Relaxed structures: La3Mg4Lu

Biaxial strain was applied to La3Mg4Lu in the (001) plane. Positive strain is tensile. Indices refer to the conventional cell of the ordered crystal (P4/mmm). The atoms and the rest of the lattice relaxed, so that the only stress is the imposed one.

La3Mg4Lu (P4/mmm), relaxed in r2SCAN:
{"group": "P4/mmm", "cell": {"a": 3.884, "c": 15.861}, "sites": [["La", "1a", 0, 0, 0], ["La", "2g", 0, 0, 0.2587], ["Lu", "1b", 0, 0, 0.5], ["Mg", "2h", 0.5, 0.5, 0.1287], ["Mg", "2h", 0.5, 0.5, 0.3909]]}

La3Mg4Lu (P4/mmm), relaxed in r2SCAN+D4:
{"group": "P4/mmm", "cell": {"a": 3.872, "c": 15.798}, "sites": [["La", "1a", 0, 0, 0], ["La", "2g", 0, 0, 0.2586], ["Lu", "1b", 0, 0, 0.5], ["Mg", "2h", 0.5, 0.5, 0.1287], ["Mg", "2h", 0.5, 0.5, 0.3908]]}

La3Mg4Lu (P4/mmm), relaxed in HSE06:
{"group": "P4/mmm", "cell": {"a": 3.905, "c": 15.843}, "sites": [["La", "1a", 0, 0, 0], ["La", "2g", 0, 0, 0.2572], ["Lu", "1b", 0, 0, 0.5], ["Mg", "2h", 0.5, 0.5, 0.1279], ["Mg", "2h", 0.5, 0.5, 0.388]]}

La3Mg4Lu (P4/mmm), +0.75% biaxial strain in the (001) plane, relaxed in r2SCAN:
{"group": "P4/mmm", "cell": {"a": 3.914, "c": 15.711}, "sites": [["La", "1a", 0, 0, 0], ["La", "2g", 0, 0, 0.2583], ["Lu", "1b", 0, 0, 0.5], ["Mg", "2h", 0.5, 0.5, 0.1287], ["Mg", "2h", 0.5, 0.5, 0.3906]]}

La3Mg4Lu (P4/mmm), +0.75% biaxial strain in the (001) plane, relaxed in PBEsol:
{"group": "P4/mmm", "cell": {"a": 3.864, "c": 15.327}, "sites": [["La", "1a", 0, 0, 0], ["La", "2g", 0, 0, 0.2588], ["Lu", "1b", 0, 0, 0.5], ["Mg", "2h", 0.5, 0.5, 0.129], ["Mg", "2h", 0.5, 0.5, 0.3891]]}

La3Mg4Lu (P4/mmm), +0.75% biaxial strain in the (001) plane, relaxed in r2SCAN+D4:
{"group": "P4/mmm", "cell": {"a": 3.901, "c": 15.654}, "sites": [["La", "1a", 0, 0, 0], ["La", "2g", 0, 0, 0.2582], ["Lu", "1b", 0, 0, 0.5], ["Mg", "2h", 0.5, 0.5, 0.1286], ["Mg", "2h", 0.5, 0.5, 0.3905]]}

La3Mg4Lu (P4/mmm), +0.75% biaxial strain in the (001) plane, relaxed in HSE06:
{"group": "P4/mmm", "cell": {"a": 3.936, "c": 15.689}, "sites": [["La", "1a", 0, 0, 0], ["La", "2g", 0, 0, 0.257], ["Lu", "1b", 0, 0, 0.5], ["Mg", "2h", 0.5, 0.5, 0.1282], ["Mg", "2h", 0.5, 0.5, 0.3876]]}

La3Mg4Lu (P4/mmm), +1.5% biaxial strain in the (001) plane, relaxed in r2SCAN:
{"group": "P4/mmm", "cell": {"a": 3.943, "c": 15.565}, "sites": [["La", "1a", 0, 0, 0], ["La", "2g", 0, 0, 0.2579], ["Lu", "1b", 0, 0, 0.5], ["Mg", "2h", 0.5, 0.5, 0.1287], ["Mg", "2h", 0.5, 0.5, 0.3901]]}

La3Mg4Lu (P4/mmm), +1.5% biaxial strain in the (001) plane, relaxed in PBEsol:
{"group": "P4/mmm", "cell": {"a": 3.893, "c": 15.176}, "sites": [["La", "1a", 0, 0, 0], ["La", "2g", 0, 0, 0.2586], ["Lu", "1b", 0, 0, 0.5], ["Mg", "2h", 0.5, 0.5, 0.1291], ["Mg", "2h", 0.5, 0.5, 0.3887]]}

La3Mg4Lu (P4/mmm), +1.5% biaxial strain in the (001) plane, relaxed in r2SCAN+D4:
{"group": "P4/mmm", "cell": {"a": 3.93, "c": 15.507}, "sites": [["La", "1a", 0, 0, 0], ["La", "2g", 0, 0, 0.2579], ["Lu", "1b", 0, 0, 0.5], ["Mg", "2h", 0.5, 0.5, 0.1287], ["Mg", "2h", 0.5, 0.5, 0.39]]}

La3Mg4Lu (P4/mmm), +1.5% biaxial strain in the (001) plane, relaxed in HSE06:
{"group": "P4/mmm", "cell": {"a": 3.965, "c": 15.535}, "sites": [["La", "1a", 0, 0, 0], ["La", "2g", 0, 0, 0.257], ["Lu", "1b", 0, 0, 0.5], ["Mg", "2h", 0.5, 0.5, 0.1287], ["Mg", "2h", 0.5, 0.5, 0.387]]}

La3Mg4Lu (P4/mmm), +2.25% biaxial strain in the (001) plane, relaxed in r2SCAN:
{"group": "P4/mmm", "cell": {"a": 3.972, "c": 15.412}, "sites": [["La", "1a", 0, 0, 0], ["La", "2g", 0, 0, 0.2576], ["Lu", "1b", 0, 0, 0.5], ["Mg", "2h", 0.5, 0.5, 0.1289], ["Mg", "2h", 0.5, 0.5, 0.3897]]}

La3Mg4Lu (P4/mmm), +2.25% biaxial strain in the (001) plane, relaxed in PBEsol:
{"group": "P4/mmm", "cell": {"a": 3.921, "c": 15.021}, "sites": [["La", "1a", 0, 0, 0], ["La", "2g", 0, 0, 0.2584], ["Lu", "1b", 0, 0, 0.5], ["Mg", "2h", 0.5, 0.5, 0.1292], ["Mg", "2h", 0.5, 0.5, 0.3882]]}

La3Mg4Lu (P4/mmm), +2.25% biaxial strain in the (001) plane, relaxed in r2SCAN+D4:
{"group": "P4/mmm", "cell": {"a": 3.959, "c": 15.354}, "sites": [["La", "1a", 0, 0, 0], ["La", "2g", 0, 0, 0.2576], ["Lu", "1b", 0, 0, 0.5], ["Mg", "2h", 0.5, 0.5, 0.1289], ["Mg", "2h", 0.5, 0.5, 0.3896]]}

La3Mg4Lu (P4/mmm), +2.25% biaxial strain in the (001) plane, relaxed in HSE06:
{"group": "P4/mmm", "cell": {"a": 3.995, "c": 15.338}, "sites": [["La", "1a", 0, 0, 0], ["La", "2g", 0, 0, 0.2574], ["Lu", "1b", 0, 0, 0.5], ["Mg", "2h", 0.5, 0.5, 0.1294], ["Mg", "2h", 0.5, 0.5, 0.3861]]}

La3Mg4Lu (P4/mmm), +2.25% biaxial strain in the (001) plane, other dimensions held, relaxed in r2SCAN:
{"group": "P4/mmm", "cell": {"a": 3.972, "c": 15.857}, "sites": [["La", "1a", 0, 0, 0], ["La", "2g", 0, 0, 0.2583], ["Lu", "1b", 0, 0, 0.5], ["Mg", "2h", 0.5, 0.5, 0.1288], ["Mg", "2h", 0.5, 0.5, 0.3908]]}

La3Mg4Lu (P4/mmm), +2.25% biaxial strain in the (001) plane, other dimensions held, relaxed in PBEsol:
{"group": "P4/mmm", "cell": {"a": 3.921, "c": 15.478}, "sites": [["La", "1a", 0, 0, 0], ["La", "2g", 0, 0, 0.2589], ["Lu", "1b", 0, 0, 0.5], ["Mg", "2h", 0.5, 0.5, 0.1291], ["Mg", "2h", 0.5, 0.5, 0.3892]]}

La3Mg4Lu (P4/mmm), +2.25% biaxial strain in the (001) plane, other dimensions held, relaxed in r2SCAN+D4:
{"group": "P4/mmm", "cell": {"a": 3.959, "c": 15.799}, "sites": [["La", "1a", 0, 0, 0], ["La", "2g", 0, 0, 0.2582], ["Lu", "1b", 0, 0, 0.5], ["Mg", "2h", 0.5, 0.5, 0.1288], ["Mg", "2h", 0.5, 0.5, 0.3907]]}

La3Mg4Lu (P4/mmm), +2.25% biaxial strain in the (001) plane, other dimensions held, relaxed in HSE06:
{"group": "P4/mmm", "cell": {"a": 3.995, "c": 15.832}, "sites": [["La", "1a", 0, 0, 0], ["La", "2g", 0, 0, 0.257], ["Lu", "1b", 0, 0, 0.5], ["Mg", "2h", 0.5, 0.5, 0.1283], ["Mg", "2h", 0.5, 0.5, 0.3876]]}
